Relaxed structures: MgZnSi2O6

In MgZnSi2O6, every Si atom was replaced by Ti, Ge or Sn. Each began in the structure of MgZnSi2O6, and the atoms and the lattice relaxed within its symmetry.

MgZnGe2O6 (Cm), held on the lattice of MgZnSi2O6, relaxed in PBEsol (VASP):
{"group": "Cm", "cell": {"a": 12.733, "b": 2.898, "c": 5.608, "beta": 100.02}, "sites": [["Ge", "2a", 0.0924, 0, 0.7956], ["Ge", "2a", 0.4098, 0.5, 0.2064], ["Mg", "2a", 0.1639, 0.5, 0.3178], ["O", "2a", 0.0088, 0.5, 0.747], ["O", "2a", 0.1596, 0, 0.0848], ["O", "2a", 0.1689, 0, 0.5691], ["O", "2a", 0.3283, 0.5, 0.4235], ["O", "2a", 0.3391, 0.5, 0.9184], ["O", "2a", 0.4934, 0, 0.2544], ["Zn", "2a", 0.3359, 0, 0.6829]]}
